Relaxed structures: VPd2Ag

In VPd2Ag, a fraction x of the Ag atoms was replaced by Cu. Every composition used one cell of 12 atoms with 3 of these sites, and the atoms and the lattice relaxed.

VPd2Ag (Cmmm), relaxed in r2SCAN (VASP):
{"group": "Cmmm", "cell": {"a": 3.918, "b": 3.934, "c": 7.799}, "sites": [["Ag", "2d", 0, 0, 0.5], ["Pd", "4l", 0, 0.5, 0.2273], ["V", "2a", 0, 0, 0]]}

VPd2Ag (Cmmm), relaxed in PBEsol (VASP):
{"group": "Cmmm", "cell": {"a": 3.885, "b": 3.901, "c": 7.703}, "sites": [["Ag", "2d", 0, 0, 0.5], ["Pd", "4l", 0, 0.5, 0.2287], ["V", "2a", 0, 0, 0]]}

VPd2Ag (Cmmm), relaxed in BEEF-vdW (VASP):
{"group": "Cmmm", "cell": {"a": 3.982, "b": 3.995, "c": 7.912}, "sites": [["Ag", "2d", 0, 0, 0.5], ["Pd", "4l", 0, 0.5, 0.225], ["V", "2a", 0, 0, 0]]}

V3Pd6CuAg2 (Cmmm), relaxed in PBEsol (VASP):
{"group": "Cmmm", "cell": {"a": 3.854, "b": 11.618, "c": 7.614}, "sites": [["Ag", "4j", 0, 0.338, 0.5], ["Cu", "2d", 0, 0, 0.5], ["Pd", "4l", 0, 0.5, 0.2345], ["Pd", "8n", 0, 0.1655, 0.2338], ["V", "2a", 0, 0, 0], ["V", "4i", 0, 0.3328, 0]]}

V3Pd6CuAg2 (Cmmm), relaxed in BEEF-vdW (VASP):
{"group": "Cmmm", "cell": {"a": 3.944, "b": 11.894, "c": 7.815}, "sites": [["Ag", "4j", 0, 0.3384, 0.5], ["Cu", "2d", 0, 0, 0.5], ["Pd", "4l", 0, 0.5, 0.2309], ["Pd", "8n", 0, 0.1655, 0.2305], ["V", "2a", 0, 0, 0], ["V", "4i", 0, 0.3324, 0]]}

V3Pd6Cu2Ag (Cmmm), relaxed in PBEsol (VASP):
{"group": "Cmmm", "cell": {"a": 3.835, "b": 11.571, "c": 7.458}, "sites": [["Ag", "2d", 0, 0, 0.5], ["Cu", "4j", 0, 0.3287, 0.5], ["Pd", "4l", 0, 0.5, 0.2382], ["Pd", "8n", 0, 0.1682, 0.2424], ["V", "2a", 0, 0, 0], ["V", "4i", 0, 0.333, 0]]}

V3Pd6Cu2Ag (Cmmm), relaxed in BEEF-vdW (VASP):
{"group": "Cmmm", "cell": {"a": 3.919, "b": 11.847, "c": 7.646}, "sites": [["Ag", "2d", 0, 0, 0.5], ["Cu", "4j", 0, 0.328, 0.5], ["Pd", "4l", 0, 0.5, 0.2351], ["Pd", "8n", 0, 0.1682, 0.2393], ["V", "2a", 0, 0, 0], ["V", "4i", 0, 0.3331, 0]]}

VPd2Cu (Cmmm), relaxed in r2SCAN (VASP):
{"group": "Cmmm", "cell": {"a": 3.868, "b": 3.875, "c": 7.273}, "sites": [["Cu", "2d", 0, 0, 0.5], ["Pd", "4l", 0, 0.5, 0.2504], ["V", "2a", 0, 0, 0]]}

VPd2Cu (Cmmm), relaxed in PBEsol (VASP):
{"group": "Cmmm", "cell": {"a": 3.838, "b": 3.842, "c": 7.234}, "sites": [["Cu", "2d", 0, 0, 0.5], ["Pd", "4l", 0, 0.5, 0.25], ["V", "2a", 0, 0, 0]]}

VPd2Cu (Cmmm), relaxed in BEEF-vdW (VASP):
{"group": "Cmmm", "cell": {"a": 3.919, "b": 3.933, "c": 7.401}, "sites": [["Cu", "2d", 0, 0, 0.5], ["Pd", "4l", 0, 0.5, 0.2474], ["V", "2a", 0, 0, 0]]}
